Cu2In2Se2TeS (P1)

This crystal was derived from CuAlSeTe (Cc) by replacing 50% of the Te by S in an ordered pattern, then replacing Al by In.

How was it computed?
We optimised the atoms and lattice with plane-wave r2SCAN in VASP. We then ran the hybrid HSE06 (VASP) on the result. For comparison we relaxed it with PBEsol (VASP).

Computing times, on virtual CPUs of a shared AMD EPYC server
Method | k-points | One run
r2SCAN (VASP) | 5×5×5 | not given
r2SCAN (GPAW) | 5×5×5 | 3.8 min on 8 CPUs
PBEsol (VASP) | 5×5×5 | not given
SCAN (GPAW) | 5×5×5 | 6.3 min on 8 CPUs
MGGAC (VASP) | 5×5×5 | not given
r2SCAN0 (VASP) | 3×3×3 | not given
HSE06 (VASP) | 3×3×3 | not given
One run is the wall time to compute the 8-atom cell from scratch, at fixed geometry with those k-points, plus any analysis of its bands, orbitals and charges, which differs between methods.

Spin-orbit coupling is left out of the properties listed below, though the crystal holds Te. The formation energy's elemental references include the S8 molecule.

Where are the atoms?
data_Cu2In2Se2TeS
_symmetry_space_group_name_H-M 'P1'
_symmetry_Int_Tables_number 1
_cell_length_a 5.828
_cell_length_b 5.855
_cell_length_c 7.169
_cell_angle_alpha 114.04
_cell_angle_beta 113.95
_cell_angle_gamma 90.01
loop_
_atom_site_label
_atom_site_fract_x
_atom_site_fract_y
_atom_site_fract_z
In1 0.3921 0.8514 0.5088
In2 0.6139 0.601 0.9911
Cu1 0.1457 0.0941 0.9731
Cu2 0.8988 0.4024 0.5261
Se1 0.509 0.4531 0.2504
Se2 0.7867 0.2378 0.7491
S1 0.2395 0.7379 0.7505
Te1 0.0086 0.0266 0.2493

What does the calculation predict?
Band gap (eV): r2SCAN gives 0.22, HSE06 gives 0.87, PBEsol gives 0.03
Formation energy (eV/atom): r2SCAN gives −0.517, PBEsol gives −0.373
Volume per atom (Å³): r2SCAN gives 25.02, PBEsol gives 24.51

The r2SCAN gap is so narrow that the bands may be crossed or inverted. r2SCAN0 typically makes a semiconductor's gap 0.7 eV too wide. The hybrid r2SCAN0 in the program VASP disagrees on the band gap, giving 1.70 eV.

What is known of its stability?
At 0 K, the machine-learned potential PET-OMAD-S finds no imaginary vibration in a supercell of 64 atoms.